Crystal record: Sc3IrRhGe (I4/mmm)

This crystal was modelled from Sc3Ir2Sn (P4/mmm) by replacing 50% of the Ir by Rh in an ordered pattern, then replacing Sn by Ge.

How was it computed?
We optimised the atoms and lattice with plane-wave r2SCAN in VASP, keeping the symmetry. For comparison we relaxed it with PBEsol (VASP), the machine-learned potential PET-MAD-S 1.6 and GAM (VASP).

Computing times, on virtual CPUs of a shared Intel Xeon server
Method | k-points | One run
r2SCAN (VASP) | 8×8×8 | 3.6 min on 8 CPUs
PBEsol (VASP) | 8×8×8 | 2.7 min on 8 CPUs
GAM (VASP) | 8×8×8 | 2.2 min on 8 CPUs
PET-MAD-S 1.6 | n/a | under 1 s on 1 CPU
One run is the wall time to compute the 12-atom cell from scratch, at fixed geometry with those k-points, plus any analysis of its bands, orbitals and charges, which differs between methods.

GAM is a nonseparable gradient functional of the Minnesota family, made for molecules, including those with transition metals. The density of states is a broadened average over interpolated bands, and can be 20% or more from the value at the Fermi level itself.

Where are the atoms?
The crystal is tetragonal (I4/mmm). Its primitive cell in extended XYZ format, in Å:
12
Lattice="-3.1721 3.1721 0 -3.1721 -3.1721 0 3.1721 0 10.4077" pbc="T T T"
Sc 0 0 0
Sc -3.172 0 0
Sc 0 0 3.326
Sc -3.172 0 3.326
Sc 0 0 7.082
Sc -3.172 0 7.082
Ge -1.586 -1.586 5.204
Ge -1.586 1.586 5.204
Rh -1.586 -1.586 1.691
Rh -1.586 -1.586 8.717
Ir -1.586 1.586 1.702
Ir -1.586 1.586 8.706

What is known of its stability?
At 0 K, PET-MAD-S 1.6 finds no imaginary vibration in a supercell of 48 atoms.

What does the calculation predict?
Property | r2SCAN | PBEsol | PET-MAD-S 1.6 | GAM
Formation energy (eV/atom) | −0.963 | −0.897 | −0.960 | −0.718
Volume per atom (Å³) | 17.45 | 16.98 | 17.36 | 17.71
Bulk modulus (GPa) | n/a | n/a | 123 | n/a
Density of states within 0.4 eV of E_F (states/eV per atom) | 0.37 | 0.42 | n/a | 0.59

It has no band gap in r2SCAN.